Relaxed structures: ScFe2Ga4

In ScFe2Ga4 at 8 GPa, every Fe atom was replaced by V, Co or Cu. Each began in the structure of ScFe2Ga4, and the atoms and the lattice relaxed at 8 GPa within its symmetry.

ScV2Ga4 (I4/mmm), at 8 GPa, relaxed in PBEsol (VASP):
{"group": "I4/mmm", "cell": {"a": 6.305, "c": 5.028}, "sites": [["Ga", "8h", 0.1991, 0.1991, 0.5], ["Sc", "2a", 0, 0, 0], ["V", "4d", 0, 0.5, 0.25]]}

ScCo2Ga4 (I4/mmm), at 8 GPa, spin-polarized, relaxed in PBEsol (VASP):
{"group": "I4/mmm", "cell": {"a": 6.092, "c": 4.962}, "sites": [["Co", "4d", 0, 0.5, 0.25], ["Ga", "8h", 0.201, 0.201, 0.5], ["Sc", "2a", 0, 0, 0]]}

ScCu2Ga4 (I4/mmm), at 8 GPa, relaxed in PBEsol (VASP):
{"group": "I4/mmm", "cell": {"a": 6.467, "c": 4.716}, "sites": [["Cu", "4d", 0, 0.5, 0.25], ["Ga", "8h", 0.1987, 0.1987, 0.5], ["Sc", "2a", 0, 0, 0]]}
